Relaxed structures: Ga4SnSb2Se

In Ga4SnSb2Se, one Sb atom in 10 was replaced by As or Bi. All runs used one cell of 40 atoms, in which the atoms and the lattice relaxed.

Ga4SnSb2Se (I-42m), relaxed in HSE06 (our DFT code):
{"group": "I-42m", "cell": {"a": 6.068, "c": 12.17}, "sites": [["Ga", "8i", 0.2478, 0.2478, 0.6224], ["Sb", "4d", 0, 0.5, 0.25], ["Se", "2b", 0, 0, 0.5], ["Sn", "2a", 0, 0, 0]]}

Ga4SnSb2Se (I-42m), relaxed in HSEsol (VASP):
{"group": "I-42m", "cell": {"a": 5.994, "c": 12.026}, "sites": [["Ga", "8i", 0.2469, 0.2469, 0.6221], ["Sb", "4d", 0, 0.5, 0.25], ["Se", "2b", 0, 0, 0.5], ["Sn", "2a", 0, 0, 0]]}

As substituting for Sb in Ga4SnSb2Se (I-42m), 1 in 10, relaxed in HSE06 (our DFT code):
{"group": "I-4", "cell": {"a": 13.511, "c": 12.132}, "sites": [["As", "2a", 0, 0, 0], ["Ga", "8g", 0.0487, 0.3517, 0.873], ["Ga", "8g", 0.0489, 0.8581, 0.1196], ["Ga", "8g", 0.052, 0.8502, 0.6277], ["Ga", "8g", 0.0528, 0.3483, 0.3713], ["Ga", "8g", 0.2481, 0.2516, 0.1304], ["Sb", "2b", 0, 0, 0.5], ["Sb", "8g", 0.0986, 0.6992, 0.4992], ["Sb", "8g", 0.1015, 0.7027, 0.9988], ["Se", "2d", 0, 0.5, 0.75], ["Se", "8g", 0.0986, 0.1983, 0.2475], ["Sn", "2c", 0, 0.5, 0.25], ["Sn", "8g", 0.0986, 0.1991, 0.7519]]}

As substituting for Sb in Ga4SnSb2Se (I-42m), 1 in 10, relaxed in PBEsol (our DFT code):
{"group": "I-4", "cell": {"a": 13.483, "c": 12.032}, "sites": [["As", "2a", 0, 0, 0], ["Ga", "8g", 0.0476, 0.858, 0.1201], ["Ga", "8g", 0.0482, 0.3524, 0.8727], ["Ga", "8g", 0.0525, 0.8504, 0.6282], ["Ga", "8g", 0.0533, 0.3476, 0.3707], ["Ga", "8g", 0.2474, 0.2515, 0.1307], ["Sb", "2b", 0, 0, 0.5], ["Sb", "8g", 0.0984, 0.6991, 0.4992], ["Sb", "8g", 0.1016, 0.7029, 0.999], ["Se", "2d", 0, 0.5, 0.75], ["Se", "8g", 0.0984, 0.1981, 0.2474], ["Sn", "2c", 0, 0.5, 0.25], ["Sn", "8g", 0.0988, 0.199, 0.7522]]}

As substituting for Sb in Ga4SnSb2Se (I-42m), 1 in 10, relaxed in r2SCAN (our DFT code):
{"group": "I-4", "cell": {"a": 13.488, "c": 12.108}, "sites": [["As", "2a", 0, 0, 0], ["Ga", "8g", 0.0486, 0.3517, 0.873], ["Ga", "8g", 0.0488, 0.8583, 0.1195], ["Ga", "8g", 0.0519, 0.8502, 0.6278], ["Ga", "8g", 0.0529, 0.3483, 0.3712], ["Ga", "8g", 0.2481, 0.2517, 0.1305], ["Sb", "2b", 0, 0, 0.5], ["Sb", "8g", 0.0985, 0.6992, 0.4992], ["Sb", "8g", 0.1016, 0.7028, 0.9988], ["Se", "2d", 0, 0.5, 0.75], ["Se", "8g", 0.0985, 0.1982, 0.2474], ["Sn", "2c", 0, 0.5, 0.25], ["Sn", "8g", 0.0986, 0.1991, 0.752]]}

As substituting for Sb in Ga4SnSb2Se (I-42m), 1 in 10, relaxed in HSEsol (VASP):
{"group": "I-4", "cell": {"a": 13.341, "c": 11.984}, "sites": [["As", "2a", 0, 0, 0], ["Ga", "8g", 0.0479, 0.858, 0.1197], ["Ga", "8g", 0.0483, 0.3524, 0.873], ["Ga", "8g", 0.0522, 0.8504, 0.6281], ["Ga", "8g", 0.0531, 0.3476, 0.3708], ["Ga", "8g", 0.2477, 0.2516, 0.1307], ["Sb", "2b", 0, 0, 0.5], ["Sb", "8g", 0.0985, 0.6992, 0.4992], ["Sb", "8g", 0.1017, 0.7027, 0.999], ["Se", "2d", 0, 0.5, 0.75], ["Se", "8g", 0.0984, 0.1981, 0.2472], ["Sn", "2c", 0, 0.5, 0.25], ["Sn", "8g", 0.0987, 0.1991, 0.7525]]}

Bi substituting for Sb in Ga4SnSb2Se (I-42m), 1 in 10, relaxed in HSE06 (our DFT code):
{"group": "I-4", "cell": {"a": 13.592, "c": 12.189}, "sites": [["Bi", "2a", 0, 0, 0], ["Ga", "8g", 0.0489, 0.8463, 0.1308], ["Ga", "8g", 0.0496, 0.349, 0.373], ["Ga", "8g", 0.05, 0.3512, 0.8722], ["Ga", "8g", 0.0514, 0.8505, 0.6274], ["Ga", "8g", 0.2488, 0.751, 0.8734], ["Sb", "2b", 0, 0, 0.5], ["Sb", "8g", 0.0993, 0.699, 0.0003], ["Sb", "8g", 0.1006, 0.7003, 0.5002], ["Se", "2d", 0, 0.5, 0.75], ["Se", "8g", 0.1007, 0.2009, 0.2512], ["Sn", "2c", 0, 0.5, 0.25], ["Sn", "8g", 0.1002, 0.2004, 0.7491]]}

Bi substituting for Sb in Ga4SnSb2Se (I-42m), 1 in 10, relaxed in PBEsol (our DFT code):
{"group": "I-4", "cell": {"a": 13.565, "c": 12.086}, "sites": [["Bi", "2a", 0, 0, 0], ["Ga", "8g", 0.0482, 0.8458, 0.1315], ["Ga", "8g", 0.0497, 0.3482, 0.3726], ["Ga", "8g", 0.0498, 0.352, 0.8717], ["Ga", "8g", 0.0522, 0.8508, 0.6279], ["Ga", "8g", 0.2482, 0.2485, 0.1271], ["Sb", "2b", 0, 0, 0.5], ["Sb", "8g", 0.0993, 0.6989, 0.0002], ["Sb", "8g", 0.1007, 0.7004, 0.5002], ["Se", "2d", 0, 0.5, 0.75], ["Se", "8g", 0.1007, 0.201, 0.2513], ["Sn", "2c", 0, 0.5, 0.25], ["Sn", "8g", 0.1001, 0.2004, 0.749]]}

Bi substituting for Sb in Ga4SnSb2Se (I-42m), 1 in 10, relaxed in r2SCAN (our DFT code):
{"group": "I-4", "cell": {"a": 13.571, "c": 12.165}, "sites": [["Bi", "2a", 0, 0, 0], ["Ga", "8g", 0.0488, 0.8461, 0.1311], ["Ga", "8g", 0.0495, 0.349, 0.373], ["Ga", "8g", 0.05, 0.3511, 0.8721], ["Ga", "8g", 0.0514, 0.8506, 0.6274], ["Ga", "8g", 0.2488, 0.751, 0.8734], ["Sb", "2b", 0, 0, 0.5], ["Sb", "8g", 0.0993, 0.699, 0.0003], ["Sb", "8g", 0.1006, 0.7003, 0.5003], ["Se", "2d", 0, 0.5, 0.75], ["Se", "8g", 0.1007, 0.201, 0.2513], ["Sn", "2c", 0, 0.5, 0.25], ["Sn", "8g", 0.1002, 0.2004, 0.749]]}

Bi substituting for Sb in Ga4SnSb2Se (I-42m), 1 in 10, relaxed in HSEsol (VASP):
{"group": "I-4", "cell": {"a": 13.421, "c": 12.041}, "sites": [["Bi", "2a", 0, 0, 0], ["Ga", "8g", 0.0484, 0.846, 0.1312], ["Ga", "8g", 0.0498, 0.3484, 0.3727], ["Ga", "8g", 0.0499, 0.3517, 0.8717], ["Ga", "8g", 0.052, 0.8507, 0.6277], ["Ga", "8g", 0.2482, 0.2485, 0.1269], ["Sb", "2b", 0, 0, 0.5], ["Sb", "8g", 0.0992, 0.6991, 0.0002], ["Sb", "8g", 0.1006, 0.7002, 0.5002], ["Se", "2d", 0, 0.5, 0.75], ["Se", "8g", 0.1007, 0.2009, 0.2512], ["Sn", "2c", 0, 0.5, 0.25], ["Sn", "8g", 0.1002, 0.2004, 0.7488]]}
